Computed properties of ScZr2MgN (P4/mmm)

This crystal was modelled from ScZr2ZnN (P4/mmm) by replacing Zn by Mg.

How was it computed?
r2SCAN: meta-GGA DFT (our DFT code), gave the structure
HSE06: hybrid DFT (our DFT code), relaxed for itself
PBEsol: plane-wave DFT (our DFT code), relaxed for itself

Computing times, on virtual CPUs of a shared AMD EPYC server
Method | k-points | One run
r2SCAN (our DFT code) | 8×8×8 | 35 s on 1 CPU
r2SCAN (VASP) | 8×8×8 | not given
PBEsol (our DFT code) | 8×8×8 | 24 s on 1 CPU
r2SCAN+D3(BJ)+SOC (our DFT code) | 8×8×8 | 51 s on 1 CPU
HSE06 (our DFT code) | 7×7×7 | 36 s on 2 CPUs
RPA@r2SCAN (VASP) | n/a | not given
One run is the wall time to compute the 5-atom cell from scratch, at fixed geometry with those k-points, plus any analysis of its bands, orbitals and charges, which differs between methods. The RPA's time for a cell covers about twenty starts of its program, on the primitive cell and several k-meshes, which count as one run.

HSE06 tends to make a metal's bands too wide and its moments too large, so a GGA is often nearer to measurement. The density of states is a broadened average over interpolated bands, and can be 20% or more from the value at the Fermi level itself.

Where are the atoms?
The crystal is tetragonal (P4/mmm). Its primitive cell in JSON:
{"lattice_angstrom": [[4.5212, 0.0, 0.0], [0.0, 4.5212, 0.0], [0.0, 0.0, 4.4816]], "species": ["N", "Sc", "Mg", "Zr", "Zr"], "fractional": [[0.0, 0.0, 0.5], [0.0, 0.0, 0.0], [0.5, 0.5, 0.0], [0.0, 0.5, 0.5], [0.5, 0.0, 0.5]]}

What is known of its stability?
At 0 K, r2SCAN finds no imaginary vibration at the zone centre. The RPA's numerical error is about 5 meV per atom in a crystal with a clear gap and 15 in one without, or at times three times that, so it doesn't resolve smaller differences. In RPA@r2SCAN (VASP), at the r2SCAN geometry, this crystal's formation energy from the elements is −0.781 eV/atom.

What does the calculation predict?
Property | r2SCAN | HSE06 | PBEsol
Formation energy (eV/atom) | −0.858 | −0.815 | −0.840
Volume per atom (Å³) | 18.32 | 18.14 | 17.86
Bulk modulus (GPa) | n/a | 124 | 122
Density of states at E_F (states/eV per atom) | 0.44 | 0.36 | 0.48
Shear modulus (GPa) | n/a | 89 | 82
Debye temperature from elasticity (K) | n/a | 537 | 513

It has no band gap in r2SCAN, and the states at the Fermi level are mainly Zr d and Sc d. It has none in HSE06 either.